Computed properties of Ga4GeAs2Se (I-42m)

This crystal was derived from Ga4GeSb2Se (I-42m) by replacing Sb by As.

How was it computed?
The geometry is from r2SCAN (our DFT code, 500 eV cutoff) under symmetry constraints. Single-point runs followed with G0W0@HSE06 (VASP). Values from PBEsol (our DFT code) follow a separate relaxation.

Computing times, on virtual CPUs of a shared Intel Xeon server
Method | k-points | One run
r2SCAN (our DFT code) | 8×8×8 | 3.5 min on 1 CPU
PBEsol (our DFT code) | 8×8×8 | 2.3 min on 1 CPU
MGGAC (VASP) | 8×8×8 | not given
PBEsol0 (VASP) | 3×3×3 | not given
HSE06 (our DFT code) | 8×8×8 | 1.8 min on 16 CPUs
G0W0@HSE06 (VASP) | 3×3×3 | not given
evGW@r2SCAN (VASP) | 3×3×3 | not given
One run is the wall time to compute the 8-atom cell from scratch, at fixed geometry with those k-points, plus any analysis of its bands, orbitals and charges, which differs between methods. Semilocal runs correct the energies, forces and stresses of PBEsol0 (VASP) for a coarse k-mesh, and a single run's time leaves them out.

The G0W0@HSE06 gap is rough, as its basis and k-mesh aren't fully converged.

Where are the atoms?
data_Ga4GeAs2Se
_symmetry_space_group_name_H-M 'I-42m'
_symmetry_Int_Tables_number 121
_cell_length_a 5.696
_cell_length_b 5.696
_cell_length_c 11.463
_cell_angle_alpha 90
_cell_angle_beta 90
_cell_angle_gamma 90
loop_
_atom_site_label
_atom_site_fract_x
_atom_site_fract_y
_atom_site_fract_z
Ga1 0.261 0.261 0.3731
Ge1 0 0 0
Se1 0 0 0.5
As1 0 0.5 0.25

Ga has 2 As at 2.46, 1 Ge at 2.41 and 1 Se at 2.56 Å.

What does the calculation predict?
Property | Method and value
Band gap (eV) | r2SCAN gives 0.90, G0W0@HSE06 gives 1.64, PBEsol gives 0.38
Formation energy (eV/atom) | r2SCAN gives −0.406, PBEsol gives −0.291
Volume per atom (Å³) | r2SCAN gives 23.25, PBEsol gives 23.13
Harmonic-mean electron mass (m_e) | r2SCAN gives 0.053
Harmonic-mean hole mass (m_e) | r2SCAN gives 0.13

In r2SCAN the gap is direct; the conduction edge is mainly Ga s and As s. evGW@r2SCAN tends to overestimate gaps. The self-consistent evGW@r2SCAN in the program VASP gives a band gap of 1.57 eV.

What is known of its stability?
At 0 K, r2SCAN finds no imaginary vibration at the zone centre.